SbB6N7 (Fmm2)

SbB6N7 was modelled from AlB6N7 (Fmm2; itself made from BN by substitution) by replacing Al by Sb.

VASP relaxed the cell in r2SCAN+D3(BJ), with PBE PAW potentials (B, N, Sb), a 520 eV cutoff, Gaussian smearing of 0.02 eV. A copy was also relaxed with PBE+D3(BJ) (VASP) and the machine-learned potential PET-OMat-S+D3(BJ).

Computing times, on virtual CPUs of a shared server
Method | k-points | One run
r2SCAN+D3(BJ) (VASP) | 7×7×7 | 5.7 min on 2 CPUs
PBE+D3(BJ) (VASP) | 7×7×7 | 3.5 min on 1 CPU
r2SCAN+rVV10 (VASP) | 7×7×7 | 6.2 min on 2 CPUs
PET-OMat-S+D3(BJ) | n/a | under 1 s on 1 CPU
One run is the wall time to compute the 14-atom cell from scratch, at fixed geometry with those k-points, plus any analysis of its bands, orbitals and charges, which differs between methods.

A machine-learned potential finds that this structure, once disturbed, distorts and gains at least 311 meV per atom.

Orthorhombic, Fmm2 (No. 42), with a = 6.582 Å, b = 19.207 Å, c = 4.480 Å
B 8c (0, 0.2144, 0.223), 8c (0, 0.3432, 0.222), 8c (0, 0.0836, 0.207)
N 8c (0, 0.2789, 0.392), 8c (0, 0.1481, 0.394), 8c (0, 0.4023, 0.402), 4a (0, 0, 0.257)
Sb 4a (0, 0, 0.728)

B has 3 N at 1.39 to 1.62 Å; Sb has 4 N at 2.03 to 2.37 Å.

At 0 K, PET-OMat-S+D3(BJ) finds it unstable, with imaginary vibration at the zone centre (down to 326i cm⁻¹).

Property | Method and value
Formation energy (eV/atom) | r2SCAN+D3(BJ) gives −0.729, PBE+D3(BJ) gives −0.639, PET-OMat-S+D3(BJ) gives −0.702
Volume per atom (Å³) | r2SCAN+D3(BJ) gives 10.11, PBE+D3(BJ) gives 10.06, PET-OMat-S+D3(BJ) gives 10.19

It has no band gap in r2SCAN+D3(BJ). The tight-binding model GFN1-xTB has no result, as it relaxes the crystal to another structure.